Relaxed structures: HfZnAl2

In HfZnAl2, a fraction x of the Hf atoms was replaced by Zr. Every composition used one cell of 12 atoms with 3 of these sites, and the atoms and the lattice relaxed.

HfZnAl2 (Cmmm), relaxed in r2SCAN (our DFT code):
{"group": "Cmmm", "cell": {"a": 5.719, "b": 5.722, "c": 3.996}, "sites": [["Al", "4f", 0.25, 0.25, 0.5], ["Hf", "2a", 0, 0, 0], ["Zn", "2b", 0, 0.5, 0]]}

HfZnAl2 (Cmmm), relaxed in PBEsol (our DFT code):
{"group": "Cmmm", "cell": {"a": 5.697, "b": 5.7, "c": 3.981}, "sites": [["Al", "4f", 0.25, 0.25, 0.5], ["Hf", "2a", 0, 0, 0], ["Zn", "2b", 0, 0.5, 0]]}

HfZnAl2 (started in Cmmm), relaxed in rev-vdW-DF2 (VASP):
{"group": "C2/m", "cell": {"a": 5.732, "b": 5.736, "c": 4.009, "beta": 90.01}, "sites": [["Al", "4f", 0.25, 0.25, 0.5], ["Hf", "2a", 0, 0, 0], ["Zn", "2b", 0, 0.5, 0]]}

HfZnAl2 (started in Cmmm), relaxed in r2SCAN+rVV10 (our DFT code):
{"group": "C2/m", "cell": {"a": 5.703, "b": 5.706, "c": 3.987, "beta": 90.01}, "sites": [["Al", "4f", 0.25, 0.25, 0.5], ["Hf", "2a", 0, 0, 0], ["Zn", "2b", 0, 0.5, 0]]}

HfZnAl2 (Cmmm), relaxed in HSE03+SOC (our DFT code):
{"group": "Cmmm", "cell": {"a": 5.752, "b": 5.755, "c": 4.017}, "sites": [["Al", "4f", 0.25, 0.25, 0.5], ["Hf", "2a", 0, 0, 0], ["Zn", "2b", 0, 0.5, 0]]}

HfZnAl2 (Cmmm), relaxed in HSE06 (our DFT code):
{"group": "Cmmm", "cell": {"a": 5.749, "b": 5.752, "c": 4.015}, "sites": [["Al", "4f", 0.25, 0.25, 0.5], ["Hf", "2a", 0, 0, 0], ["Zn", "2b", 0, 0.5, 0]]}

HfZnAl2 (Cmmm), relaxed in WC (SIESTA):
{"group": "Cmmm", "cell": {"a": 5.702, "b": 5.705, "c": 3.98}, "sites": [["Al", "4f", 0.25, 0.25, 0.5], ["Hf", "2a", 0, 0, 0], ["Zn", "2b", 0, 0.5, 0]]}

Hf2ZrZn3Al6 (C2/m), relaxed in PBEsol (our DFT code):
{"group": "C2/m", "cell": {"a": 9.806, "b": 5.714, "c": 6.964, "beta": 90.7}, "sites": [["Al", "4e", 0.25, 0.25, 0], ["Al", "8j", 0.0836, 0.2503, 0.3342], ["Hf", "4i", 0.1665, 0.5, 0.6678], ["Zn", "2b", 0, 0.5, 0], ["Zn", "4i", 0.1673, 0, 0.6653], ["Zr", "2a", 0, 0, 0]]}

Hf2ZrZn3Al6 (C2/m), relaxed in rev-vdW-DF2 (VASP):
{"group": "C2/m", "cell": {"a": 9.873, "b": 5.75, "c": 7.009, "beta": 90.65}, "sites": [["Al", "4e", 0.25, 0.25, 0], ["Al", "8j", 0.0836, 0.2503, 0.3342], ["Hf", "4i", 0.1665, 0.5, 0.6678], ["Zn", "2b", 0, 0.5, 0], ["Zn", "4i", 0.1673, 0, 0.6651], ["Zr", "2a", 0, 0, 0]]}

Hf2ZrZn3Al6 (C2/m), relaxed in r2SCAN+rVV10 (our DFT code):
{"group": "C2/m", "cell": {"a": 9.826, "b": 5.723, "c": 6.976, "beta": 90.66}, "sites": [["Al", "4e", 0.25, 0.25, 0], ["Al", "8j", 0.0836, 0.2504, 0.3344], ["Hf", "4i", 0.1665, 0.5, 0.6678], ["Zn", "2b", 0, 0.5, 0], ["Zn", "4i", 0.1674, 0, 0.6651], ["Zr", "2a", 0, 0, 0]]}

Hf2ZrZn3Al6 (C2/m), relaxed in HSE03+SOC (our DFT code):
{"group": "C2/m", "cell": {"a": 9.893, "b": 5.766, "c": 7.027, "beta": 90.72}, "sites": [["Al", "4e", 0.25, 0.25, 0], ["Al", "8j", 0.0835, 0.2503, 0.334], ["Hf", "4i", 0.1666, 0.5, 0.6676], ["Zn", "2b", 0, 0.5, 0], ["Zn", "4i", 0.1672, 0, 0.6657], ["Zr", "2a", 0, 0, 0]]}

Hf2ZrZn3Al6 (C2/m), relaxed in HSE06 (our DFT code):
{"group": "C2/m", "cell": {"a": 9.887, "b": 5.763, "c": 7.023, "beta": 90.72}, "sites": [["Al", "4e", 0.25, 0.25, 0], ["Al", "8j", 0.0835, 0.2502, 0.3339], ["Hf", "4i", 0.1666, 0.5, 0.6676], ["Zn", "2b", 0, 0.5, 0], ["Zn", "4i", 0.1672, 0, 0.6657], ["Zr", "2a", 0, 0, 0]]}

Hf2ZrZn3Al6 (C2/m), relaxed in WC (SIESTA):
{"group": "C2/m", "cell": {"a": 9.807, "b": 5.718, "c": 6.967, "beta": 90.77}, "sites": [["Al", "4e", 0.25, 0.25, 0], ["Al", "8j", 0.0835, 0.2503, 0.3341], ["Hf", "4i", 0.1665, 0.5, 0.6678], ["Zn", "2b", 0, 0.5, 0], ["Zn", "4i", 0.1673, 0, 0.6653], ["Zr", "2a", 0, 0, 0]]}

HfZr2Zn3Al6 (C2/m), relaxed in PBEsol (our DFT code):
{"group": "C2/m", "cell": {"a": 9.823, "b": 5.727, "c": 6.978, "beta": 90.75}, "sites": [["Al", "4e", 0.25, 0.25, 0], ["Al", "8j", 0.0831, 0.2497, 0.3325], ["Hf", "2a", 0, 0, 0], ["Zn", "2b", 0, 0.5, 0], ["Zn", "4i", 0.1661, 0, 0.668], ["Zr", "4i", 0.1668, 0.5, 0.6656]]}

HfZr2Zn3Al6 (C2/m), relaxed in HSE03+SOC (our DFT code):
{"group": "C2/m", "cell": {"a": 9.906, "b": 5.777, "c": 7.039, "beta": 90.76}, "sites": [["Al", "4e", 0.25, 0.25, 0], ["Al", "8j", 0.0832, 0.2498, 0.3327], ["Hf", "2a", 0, 0, 0], ["Zn", "2b", 0, 0.5, 0], ["Zn", "4i", 0.1662, 0, 0.6676], ["Zr", "4i", 0.1667, 0.5, 0.6658]]}

ZrZnAl2 (Cmmm), relaxed in r2SCAN (our DFT code):
{"group": "Cmmm", "cell": {"a": 5.765, "b": 5.769, "c": 4.02}, "sites": [["Al", "4f", 0.25, 0.25, 0.5], ["Zn", "2b", 0, 0.5, 0], ["Zr", "2a", 0, 0, 0]]}

ZrZnAl2 (Cmmm), relaxed in PBEsol (our DFT code):
{"group": "Cmmm", "cell": {"a": 5.737, "b": 5.74, "c": 3.997}, "sites": [["Al", "4f", 0.25, 0.25, 0.5], ["Zn", "2b", 0, 0.5, 0], ["Zr", "2a", 0, 0, 0]]}

ZrZnAl2 (Cmmm), relaxed in rev-vdW-DF2 (VASP):
{"group": "Cmmm", "cell": {"a": 5.773, "b": 5.779, "c": 4.025}, "sites": [["Al", "4f", 0.25, 0.25, 0.5], ["Zn", "2b", 0, 0.5, 0], ["Zr", "2a", 0, 0, 0]]}

ZrZnAl2 (Cmmm), relaxed in r2SCAN+rVV10 (our DFT code):
{"group": "Cmmm", "cell": {"a": 5.752, "b": 5.756, "c": 4.012}, "sites": [["Al", "4f", 0.25, 0.25, 0.5], ["Zn", "2b", 0, 0.5, 0], ["Zr", "2a", 0, 0, 0]]}

ZrZnAl2 (started in Cmmm), relaxed in HSE03+SOC (our DFT code):
{"group": "C2/m", "cell": {"a": 5.785, "b": 5.788, "c": 4.03, "beta": 90.01}, "sites": [["Al", "4f", 0.25, 0.25, 0.5], ["Zn", "2b", 0, 0.5, 0], ["Zr", "2a", 0, 0, 0]]}

ZrZnAl2 (started in Cmmm), relaxed in HSE06 (our DFT code):
{"group": "C2/m", "cell": {"a": 5.781, "b": 5.784, "c": 4.027, "beta": 90.01}, "sites": [["Al", "4f", 0.25, 0.25, 0.5], ["Zn", "2b", 0, 0.5, 0], ["Zr", "2a", 0, 0, 0]]}
